Relaxed structures: AuBr

A uniaxial stress strained AuBr along [100]. Positive strain is tensile. The atoms and the rest of the lattice relaxed, so that the only stress is the imposed one.

AuBr (P42/ncm), relaxed in LDA (SIESTA):
{"group": "P4_2/ncm", "origin": 2, "cell": {"a": 4.031, "c": 12.339}, "sites": [["Au", "4c", 0, 0, 0.5], ["Br", "4e", 0.25, 0.25, 0.3345]]}

AuBr (P42/ncm), -2% uniaxial strain along [100], relaxed in PBE+D3(BJ) (VASP):
{"group": "Pccn", "cell": {"a": 4.121, "b": 4.252, "c": 12.412}, "sites": [["Au", "4a", 0, 0, 0], ["Br", "4d", 0.25, 0.75, 0.161]]}

AuBr (P42/ncm), -2% uniaxial strain along [100], relaxed in LDA (SIESTA):
{"group": "Pccn", "cell": {"a": 3.95, "b": 4.133, "c": 12.294}, "sites": [["Au", "4a", 0, 0, 0], ["Br", "4d", 0.25, 0.75, 0.1657]]}

AuBr (P42/ncm), -1% uniaxial strain along [100], relaxed in PBE+D3(BJ) (VASP):
{"group": "Pccn", "cell": {"a": 4.163, "b": 4.228, "c": 12.38}, "sites": [["Au", "4a", 0, 0, 0], ["Br", "4d", 0.25, 0.75, 0.1611]]}

AuBr (P42/ncm), -1% uniaxial strain along [100], relaxed in LDA (SIESTA):
{"group": "Pccn", "cell": {"a": 3.99, "b": 4.083, "c": 12.314}, "sites": [["Au", "4a", 0, 0, 0], ["Br", "4d", 0.25, 0.75, 0.1656]]}

AuBr (P42/ncm), +1% uniaxial strain along [100], relaxed in PBE+D3(BJ) (VASP):
{"group": "Pccn", "cell": {"a": 4.185, "b": 4.247, "c": 12.305}, "sites": [["Au", "4b", 0, 0, 0.5], ["Br", "4d", 0.25, 0.75, 0.1614]]}

AuBr (P42/ncm), +1% uniaxial strain along [100], relaxed in LDA (SIESTA):
{"group": "Pccn", "cell": {"a": 3.979, "b": 4.071, "c": 12.361}, "sites": [["Au", "4b", 0, 0, 0.5], ["Br", "4d", 0.25, 0.75, 0.1654]]}

AuBr (P42/ncm), +2% uniaxial strain along [100], relaxed in PBE+D3(BJ) (VASP):
{"group": "Pccn", "cell": {"a": 4.165, "b": 4.289, "c": 12.258}, "sites": [["Au", "4b", 0, 0, 0.5], ["Br", "4d", 0.25, 0.75, 0.1616]]}

AuBr (P42/ncm), +2% uniaxial strain along [100], relaxed in LDA (SIESTA):
{"group": "Pccn", "cell": {"a": 3.929, "b": 4.111, "c": 12.38}, "sites": [["Au", "4b", 0, 0, 0.5], ["Br", "4d", 0.25, 0.75, 0.1653]]}

AuBr (P42/ncm), +2% uniaxial strain along [100], other dimensions held, relaxed in PBE+D3(BJ) (VASP):
{"group": "Pccn", "cell": {"a": 4.205, "b": 4.289, "c": 12.35}, "sites": [["Au", "4b", 0, 0, 0.5], ["Br", "4d", 0.25, 0.75, 0.16]]}

AuBr (P42/ncm), +2% uniaxial strain along [100], other dimensions held, relaxed in LDA (SIESTA):
{"group": "Pccn", "cell": {"a": 4.031, "b": 4.111, "c": 12.34}, "sites": [["Au", "4b", 0, 0, 0.5], ["Br", "4d", 0.25, 0.75, 0.1644]]}
